Computed properties of MgMn6Se5Te2 (R3m)

This crystal was modelled from MgZn6Se5Te2 (R3m; itself made from ZnSe by substitution) by replacing Zn by Mn.

How was it computed?
The geometry is from r2SCAN (VASP, 500 eV cutoff) under symmetry constraints. Values from PBEsol (VASP) and the machine-learned potential PET-OMat-S follow a separate relaxation.

Computing times, on virtual CPUs of a shared Intel Xeon server
Method | k-points | One run
r2SCAN (VASP) | 8×8×8 | not given
PBEsol (VASP) | 8×8×8 | not given
PET-OMat-S | n/a | under 1 s on 1 CPU
PBEsol+DMFT (w2dynamics) | 10×10×10 | 58 min on 16 CPUs
One run is the wall time to compute the 14-atom cell from scratch, at fixed geometry with those k-points, plus any analysis of its bands, orbitals and charges, which differs between methods. DMFT's k-points and times are for primitive cells, which can have fewer atoms, and one run covers its bands and all the iterations of its loop.

Spin-orbit coupling is left out of the properties listed below, though the crystal holds Te. The formation energy's elemental references include antiferromagnetic fcc Mn. The spins were started parallel, and another order may lie lower.

What does the calculation predict?
Band gap (eV): r2SCAN gives 0.46, PBEsol gives 0.00
Formation energy (eV/atom): r2SCAN gives −0.851, PBEsol gives −0.208, PET-OMat-S gives −0.393
Spin moment per atom (μB): r2SCAN gives 2.14, PBEsol gives 2.11
Volume per atom (Å³): r2SCAN gives 27.79, PBEsol gives 26.47, PET-OMat-S gives 27.87

In r2SCAN the valence edge is mainly Te p and Mn d; the conduction edge is mainly Mn d. Dynamical mean-field theory (PBEsol+DMFT in w2dynamics; U = 6 eV and J = 0.76 eV on Mn d; a static U of 3 eV on Se p and 2 eV on Te p) describes the paramagnet at 600 K. Such results depend on U and J, and a gap is typically 0.6 eV off. The paramagnet is an insulator, whose gap is set by a wide band with few states. It has a gap of about 2.0 eV and unscreened d moments of up to 4.8 μB.

What is known of its stability?
At 0 K, PET-OMat-S finds no imaginary vibration in a supercell of 56 atoms.

Where are the atoms?
The crystal is trigonal, R3m (No. 160, hexagonal axes), with a = 4.287 Å, c = 73.317 Å. Its sites are Mg 3a (0, 0, 0.7091); Mn 3a (0, 0, 0.9969), 3a (0, 0, 0.4285), 3a (0, 0, 0.1479), 3a (0, 0, 0.8602), 3a (0, 0, 0.5725), 3a (0, 0, 0.2848); Se 3a (0, 0, 0.6740), 3a (0, 0, 0.8252), 3a (0, 0, 0.5375), 3a (0, 0, 0.2498), 3a (0, 0, 0.9620); Te 3a (0, 0, 0.3913), 3a (0, 0, 0.1103).